Relaxed structures: In3Ga2Al3As8

One point defect at a time was put into In3Ga2Al3As8: Al vacancy (site 3 of 3); Al-on-In antisite (site 2 of 3); Ga-on-In antisite (site 3 of 3). The perfect cell has 48 atoms. Its lattice was held, and the atoms relaxed.

A neutral Al vacancy (site 3 of 3) in In3Ga2Al3As8 (Cm), 48-atom cell, relaxed in r2SCAN:
47
Lattice="6.1853 -3.5711 -0.0012 0 -7.1422 -0.0006 0.0039 2.3785 -27.0301" pbc="T T T"
In 6.188 -8.335 -26.902
In 4.127 -4.765 -26.903
In 2.071 -1.189 -26.895
As 2.066 -5.951 -25.9
As 0.006 -2.382 -25.906
As 4.13 -2.386 -25.901
Al 2.067 -5.951 -23.445
Al 0.005 -2.381 -23.448
Al 4.129 -2.382 -23.446
As 4.13 -7.143 -22.681
As 2.066 -3.571 -22.678
As 0.006 0 -22.678
Al 4.13 -7.143 -20.203
Al 2.066 -3.571 -20.201
Al 0.005 0.001 -20.201
As 0.006 -4.761 -19.431
As 4.129 -4.763 -19.442
As 2.066 -1.189 -19.441
Ga 4.128 -4.764 -16.966
Ga 2.065 -1.188 -16.965
Ga 0.007 -4.76 -16.949
As 2.074 -5.955 -16.177
As 0.006 -2.372 -16.178
As 4.119 -2.385 -16.195
Ga 2.056 -5.939 -13.702
Ga 0.01 -2.395 -13.703
Ga 4.134 -2.377 -13.73
As 4.137 -7.154 -12.941
As 2.063 -3.572 -12.914
As 6.184 -3.557 -12.941
In 4.47 -7.478 -10.283
In 6.066 -3.113 -10.284
In 1.707 -3.774 -10.23
As 4.128 -4.857 -9.494
As 1.987 -1.137 -9.494
As 0.047 -4.735 -7.199
Al 4.145 -4.767 -7.074
Al 2.069 -1.169 -7.074
As 2.061 -5.925 -6.154
As 0.023 -2.395 -6.154
As 4.164 -2.358 -6.194
In 2.046 -5.94 -3.494
In 0.003 -2.401 -3.494
In 4.137 -2.374 -3.529
As 4.113 -7.144 -2.51
As 2.079 -3.561 -2.5
As 6.179 -3.581 -2.509

A neutral Al vacancy (site 3 of 3) in In3Ga2Al3As8 (Cm), 48-atom cell, relaxed in PBEsol (doubtful: it relaxed to a cell whose proportions differ from the given one's by over 8%):
47
Lattice="6.1749 -3.5651 -0.0018 0.0008 -7.1288 -0.0009 0.0055 2.3729 -26.9479" pbc="T T T"
In 6.18 -8.322 -26.839
In 4.121 -4.757 -26.841
In 2.07 -1.188 -26.833
As 2.064 -5.941 -25.836
As 0.008 -2.378 -25.845
As 4.124 -2.383 -25.837
Al 2.066 -5.942 -23.38
Al 0.008 -2.377 -23.385
Al 4.124 -2.38 -23.381
As 4.126 -7.132 -22.615
As 2.064 -3.566 -22.612
As 0.007 -0.001 -22.611
Al 4.127 -7.132 -20.136
Al 2.065 -3.566 -20.133
Al 0.007 0 -20.133
As 0.009 -4.754 -19.356
As 4.124 -4.756 -19.372
As 2.065 -1.188 -19.371
Ga 0.009 -4.753 -16.876
Ga 4.124 -4.757 -16.899
Ga 2.064 -1.188 -16.898
As 2.075 -5.946 -16.11
As 0.008 -2.367 -16.109
As 4.113 -2.384 -16.126
Ga 4.128 -2.376 -13.661
Ga 2.054 -5.93 -13.636
Ga 0.012 -2.394 -13.635
As 4.133 -7.144 -12.877
As 6.175 -3.552 -12.877
As 2.059 -3.57 -12.845
In 4.47 -7.456 -10.223
In 1.685 -3.788 -10.169
In 6.075 -3.094 -10.224
As 4.124 -4.838 -9.483
As 1.987 -1.148 -9.482
As 0.042 -4.725 -7.229
Al 4.139 -4.755 -7.058
Al 2.067 -1.167 -7.057
As 2.052 -5.909 -6.161
As 0.023 -2.395 -6.157
As 4.164 -2.348 -6.198
In 2.037 -5.927 -3.509
In 0.002 -2.4 -3.506
In 4.133 -2.367 -3.541
As 4.102 -7.128 -2.522
As 2.078 -3.553 -2.512
As 6.168 -3.577 -2.52

A neutral Al-on-In antisite (site 2 of 3) in In3Ga2Al3As8 (Cm), 48-atom cell, relaxed in r2SCAN:
48
Lattice="6.1853 -3.5711 -0.0012 0 -7.1422 -0.0006 0.0039 2.3785 -27.0301" pbc="T T T"
In 0.004 -4.764 -26.866
In 4.127 -4.763 -26.883
In 2.065 -1.193 -26.866
As 2.069 -5.952 -25.861
As 6.185 -5.952 -25.861
As 4.127 -2.386 -25.861
Al 2.066 -5.953 -23.411
Al 6.187 -5.953 -23.411
Al 4.127 -2.383 -23.411
As 4.127 -7.145 -22.63
As 2.064 -3.572 -22.633
As 0.004 -0.001 -22.633
Al 4.126 -7.144 -20.157
Al 2.064 -3.572 -20.162
Al 0.003 -0.001 -20.162
As 0.005 -4.764 -19.382
As 4.126 -4.76 -19.383
As 2.062 -1.193 -19.382
Ga 0.005 -4.765 -16.911
Ga 4.126 -4.759 -16.912
Ga 2.061 -1.193 -16.911
As 2.073 -5.958 -16.123
As 6.179 -5.958 -16.124
As 4.126 -2.372 -16.123
Ga 2.08 -5.962 -13.66
Ga 6.171 -5.962 -13.661
Ga 4.126 -2.363 -13.66
As 2.064 -3.572 -12.92
As 0.002 -0.001 -12.919
As 4.126 -7.143 -12.783
Al 4.125 -7.143 -10.277
In 2.063 -3.572 -10.289
In 0.002 -0.001 -10.289
As 6.083 -8.274 -9.362
As 4.125 -4.882 -9.361
As 2.167 -1.131 -9.361
Al 6.169 -8.323 -6.905
Al 4.125 -4.782 -6.904
Al 2.08 -1.181 -6.904
As 2.051 -5.945 -6.136
As 0.014 -2.374 -6.135
As 4.125 -2.395 -6.135
In 2.056 -5.948 -3.483
In 0.007 -2.377 -3.482
In 4.124 -2.389 -3.483
As 4.124 -7.142 -2.485
As 2.062 -3.571 -2.464
As 0.001 0 -2.464

A neutral Al-on-In antisite (site 2 of 3) in In3Ga2Al3As8 (Cm), 48-atom cell, relaxed in PBEsol (doubtful: it relaxed to a cell whose proportions differ from the given one's by over 8%):
48
Lattice="6.1749 -3.5651 -0.0018 0.0008 -7.1288 -0.0009 0.0055 2.3729 -26.9479" pbc="T T T"
In 0.006 -4.756 -26.789
In 4.122 -4.756 -26.809
In 2.063 -1.192 -26.789
As 2.068 -5.942 -25.793
As 6.176 -5.943 -25.794
As 4.122 -2.384 -25.793
Al 2.066 -5.943 -23.343
Al 6.178 -5.944 -23.344
Al 4.121 -2.38 -23.343
As 4.122 -7.133 -22.565
As 2.062 -3.567 -22.569
As 0.005 -0.002 -22.569
Al 4.121 -7.132 -20.094
Al 2.062 -3.567 -20.1
Al 0.004 -0.002 -20.099
As 0.007 -4.756 -19.322
As 4.121 -4.752 -19.324
As 2.06 -1.192 -19.322
Ga 0.007 -4.756 -16.855
Ga 4.12 -4.751 -16.857
Ga 2.058 -1.192 -16.855
As 2.07 -5.947 -16.073
As 6.171 -5.948 -16.074
As 4.12 -2.369 -16.073
Ga 2.078 -5.952 -13.614
Ga 6.162 -5.952 -13.614
Ga 4.12 -2.36 -13.614
As 2.061 -3.566 -12.878
As 0.003 -0.002 -12.877
As 4.12 -7.131 -12.749
Al 4.12 -7.131 -10.251
In 2.061 -3.566 -10.254
In 0.002 -0.002 -10.253
As 6.076 -8.261 -9.335
As 4.119 -4.872 -9.334
As 2.162 -1.131 -9.333
Al 6.16 -8.309 -6.879
Al 4.119 -4.773 -6.878
Al 2.077 -1.179 -6.878
As 2.048 -5.934 -6.113
As 0.015 -2.37 -6.112
As 4.118 -2.392 -6.113
In 2.053 -5.937 -3.472
In 0.008 -2.373 -3.472
In 4.118 -2.386 -3.472
As 4.118 -7.13 -2.482
As 2.059 -3.565 -2.459
As 0.001 -0.001 -2.458

A neutral Ga-on-In antisite (site 3 of 3) in In3Ga2Al3As8 (Cm), 48-atom cell, relaxed in r2SCAN:
48
Lattice="6.1853 -3.5711 -0.0012 0 -7.1422 -0.0006 0.0039 2.3785 -27.0301" pbc="T T T"
In 0.024 -4.752 -26.909
In 4.107 -4.752 -26.909
In 2.065 -1.216 -26.909
As 2.065 -5.972 -25.897
As 6.174 -5.945 -25.898
As 4.142 -2.374 -25.897
Al 2.065 -5.959 -23.447
Al 6.184 -5.951 -23.448
Al 4.131 -2.38 -23.447
As 4.127 -7.144 -22.664
As 2.065 -3.573 -22.676
As 0.003 -0.002 -22.663
Al 4.126 -7.144 -20.195
Al 2.064 -3.572 -20.202
Al 0.003 -0.002 -20.193
As 0.004 -4.762 -19.417
As 4.125 -4.762 -19.418
As 2.064 -1.193 -19.417
Ga 0.004 -4.763 -16.947
Ga 4.125 -4.763 -16.947
Ga 2.064 -1.192 -16.947
As 2.064 -5.953 -16.156
As 0.002 -2.382 -16.16
As 4.126 -2.382 -16.16
Ga 2.064 -5.953 -13.691
Ga 0.002 -2.382 -13.697
Ga 4.126 -2.382 -13.697
As 4.128 -7.145 -12.909
As 2.064 -3.569 -12.909
As 6.185 -3.574 -12.909
In 4.132 -7.147 -10.262
In 2.063 -3.564 -10.262
In 6.18 -3.576 -10.262
As 0.012 -4.769 -9.247
As 4.114 -4.769 -9.248
As 2.063 -1.179 -9.247
Al 0.016 -4.771 -6.795
Al 4.109 -4.771 -6.795
Al 2.063 -1.173 -6.795
As 0.001 -2.381 -6.077
As 4.125 -2.381 -6.077
As 2.063 -5.952 -5.93
Ga 2.062 -5.952 -3.424
In 0 -2.381 -3.44
In 4.124 -2.381 -3.441
As 4.021 -7.083 -2.514
As 2.062 -3.69 -2.514
As 0.103 0.059 -2.513

A neutral Ga-on-In antisite (site 3 of 3) in In3Ga2Al3As8 (Cm), 48-atom cell, relaxed in PBEsol (doubtful: it relaxed to a cell whose proportions differ from the given one's by over 8%):
48
Lattice="6.1749 -3.5651 -0.0018 0.0008 -7.1288 -0.0009 0.0055 2.3729 -26.9479" pbc="T T T"
In 0.027 -4.744 -26.832
In 4.102 -4.745 -26.833
In 2.064 -1.216 -26.832
As 2.064 -5.963 -25.828
As 6.165 -5.936 -25.829
As 4.138 -2.371 -25.828
Al 2.064 -5.949 -23.379
Al 6.176 -5.942 -23.38
Al 4.126 -2.377 -23.379
As 4.122 -7.132 -22.599
As 2.063 -3.567 -22.612
As 0.004 -0.003 -22.597
Al 4.121 -7.132 -20.13
Al 2.063 -3.567 -20.138
Al 0.004 -0.002 -20.128
As 0.006 -4.754 -19.356
As 4.119 -4.755 -19.357
As 2.062 -1.191 -19.356
Ga 0.006 -4.754 -16.889
Ga 4.119 -4.755 -16.89
Ga 2.062 -1.191 -16.889
As 2.062 -5.943 -16.103
As 0.003 -2.378 -16.107
As 4.121 -2.378 -16.108
Ga 2.062 -5.943 -13.641
Ga 0.003 -2.378 -13.648
Ga 4.12 -2.378 -13.649
As 4.123 -7.132 -12.868
As 2.062 -3.563 -12.868
As 6.175 -3.568 -12.868
In 4.127 -7.135 -10.232
In 2.061 -3.558 -10.232
In 6.17 -3.571 -10.232
As 0.014 -4.761 -9.224
As 4.108 -4.761 -9.225
As 2.061 -1.178 -9.224
Al 0.019 -4.763 -6.773
Al 4.101 -4.764 -6.773
Al 2.06 -1.169 -6.773
As 0.002 -2.377 -6.059
As 4.118 -2.377 -6.06
As 2.06 -5.941 -5.909
Ga 2.06 -5.941 -3.414
In 0.001 -2.377 -3.431
In 4.117 -2.377 -3.431
As 4.017 -7.072 -2.51
As 2.059 -3.681 -2.509
As 0.101 0.058 -2.508
